Relaxed structures: TiRhCo4

One point defect at a time was put into TiRhCo4: Rh-on-Ti antisite; Co vacancy; Rh vacancy. The perfect cell has 24 atoms. Its lattice was held, and the atoms relaxed.

TiRhCo4 (F-43m), spin-polarized, relaxed in PBEsol (our DFT code):
{"group": "F-43m", "cell": {"a": 6.566}, "sites": [["Co", "16e", 0.1247, 0.1247, 0.6248], ["Rh", "4c", 0.25, 0.25, 0.25], ["Ti", "4a", 0, 0, 0]]}

TiRhCo4 (F-43m), spin-polarized, relaxed in optPBE-vdW (VASP) (doubtful):
{"group": "F-43m", "cell": {"a": 6.665}, "sites": [["Co", "16e", 0.1249, 0.1249, 0.6249], ["Rh", "4c", 0.25, 0.25, 0.25], ["Ti", "4a", 0, 0, 0]]}

A neutral Rh-on-Ti antisite in TiRhCo4 (F-43m), 24-atom cell, spin-polarized, relaxed in PBEsol (our DFT code) (doubtful):
{"group": "P-43m", "cell": {"a": 6.566}, "sites": [["Co", "4e", 0.3756, 0.3756, 0.6244], ["Co", "12i", 0.1242, 0.1242, 0.6263], ["Rh", "1a", 0, 0, 0], ["Rh", "4e", 0.2496, 0.2496, 0.2496], ["Ti", "3c", 0, 0.5, 0.5]]}

A neutral Rh-on-Ti antisite in TiRhCo4 (F-43m), 24-atom cell, spin-polarized, relaxed in optPBE-vdW (VASP) (doubtful):
{"group": "P-43m", "cell": {"a": 6.665}, "sites": [["Co", "4e", 0.3755, 0.3755, 0.6245], ["Co", "12i", 0.1244, 0.1244, 0.6264], ["Rh", "1a", 0, 0, 0], ["Rh", "4e", 0.2501, 0.2501, 0.2501], ["Ti", "3c", 0, 0.5, 0.5]]}

A neutral Rh-on-Ti antisite in TiRhCo4 (F-43m), 24-atom cell, spin-polarized, relaxed in r2SCAN (VASP) (doubtful):
{"group": "P-43m", "cell": {"a": 6.631}, "sites": [["Co", "4e", 0.3752, 0.3752, 0.6248], ["Co", "12i", 0.124, 0.124, 0.6282], ["Rh", "1a", 0, 0, 0], ["Rh", "4e", 0.2508, 0.2508, 0.2508], ["Ti", "3c", 0, 0.5, 0.5]]}

A neutral Co vacancy in TiRhCo4 (F-43m), 24-atom cell, spin-polarized, relaxed in PBEsol (our DFT code) (doubtful):
{"group": "R3m", "cell": {"a": 9.286, "c": 11.373}, "sites": [["Co", "9b", 0.0005, 0.5003, 0.3758], ["Co", "9b", 0.0818, 0.1636, 0.5306], ["Co", "9b", 0.1634, 0.0817, 0.2195], ["Co", "18c", 0.0816, 0.4148, 0.5419], ["Rh", "3a", 0, 0, 0.7496], ["Rh", "9b", 0.0067, 0.5033, 0.7492], ["Ti", "3a", 0, 0, 0.0014], ["Ti", "9b", 0.1684, 0.3369, 0.3323]]}

A neutral Co vacancy in TiRhCo4 (F-43m), 24-atom cell, spin-polarized, relaxed in optPBE-vdW (VASP) (doubtful):
{"group": "R3m", "cell": {"a": 9.425, "c": 11.544}, "sites": [["Co", "9b", 0.0006, 0.5003, 0.3757], ["Co", "9b", 0.0819, 0.1638, 0.53], ["Co", "9b", 0.1632, 0.0816, 0.2201], ["Co", "18c", 0.0817, 0.4147, 0.542], ["Rh", "3a", 0, 0, 0.7499], ["Rh", "9b", 0.0068, 0.5034, 0.749], ["Ti", "3a", 0, 0, 0.0017], ["Ti", "9b", 0.1683, 0.3366, 0.3323]]}

A neutral Co vacancy in TiRhCo4 (F-43m), 24-atom cell, spin-polarized, relaxed in r2SCAN (VASP) (doubtful):
{"group": "R3m", "cell": {"a": 9.377, "c": 11.485}, "sites": [["Co", "9b", 0.0009, 0.5004, 0.3747], ["Co", "9b", 0.0825, 0.1651, 0.5319], ["Co", "9b", 0.1629, 0.0814, 0.2182], ["Co", "18c", 0.0821, 0.4148, 0.542], ["Rh", "3a", 0, 0, 0.7478], ["Rh", "9b", 0.007, 0.5035, 0.7497], ["Ti", "3a", 0, 0, 0.0023], ["Ti", "9b", 0.001, 0.5005, 0.9997]]}

A neutral Rh vacancy in TiRhCo4 (F-43m), 24-atom cell, spin-polarized, relaxed in PBEsol (our DFT code) (doubtful):
{"group": "P-43m", "cell": {"a": 6.566}, "sites": [["Co", "4e", 0.3747, 0.3747, 0.3747], ["Co", "12i", 0.1253, 0.1253, 0.3747], ["Rh", "3c", 0, 0.5, 0.5], ["Ti", "4e", 0.2496, 0.2496, 0.7504]]}

A neutral Rh vacancy in TiRhCo4 (F-43m), 24-atom cell, spin-polarized, relaxed in optPBE-vdW (VASP) (doubtful):
{"group": "P-43m", "cell": {"a": 6.665}, "sites": [["Co", "4e", 0.3748, 0.3748, 0.3748], ["Co", "12i", 0.1249, 0.1249, 0.3744], ["Rh", "3c", 0, 0.5, 0.5], ["Ti", "4e", 0.25, 0.25, 0.75]]}

A neutral Rh vacancy in TiRhCo4 (F-43m), 24-atom cell, spin-polarized, relaxed in r2SCAN (VASP) (doubtful):
{"group": "P-43m", "cell": {"a": 6.631}, "sites": [["Co", "4e", 0.3756, 0.3756, 0.3756], ["Co", "12i", 0.1254, 0.1254, 0.3756], ["Rh", "3c", 0, 0.5, 0.5], ["Ti", "4e", 0.2491, 0.2491, 0.7509]]}
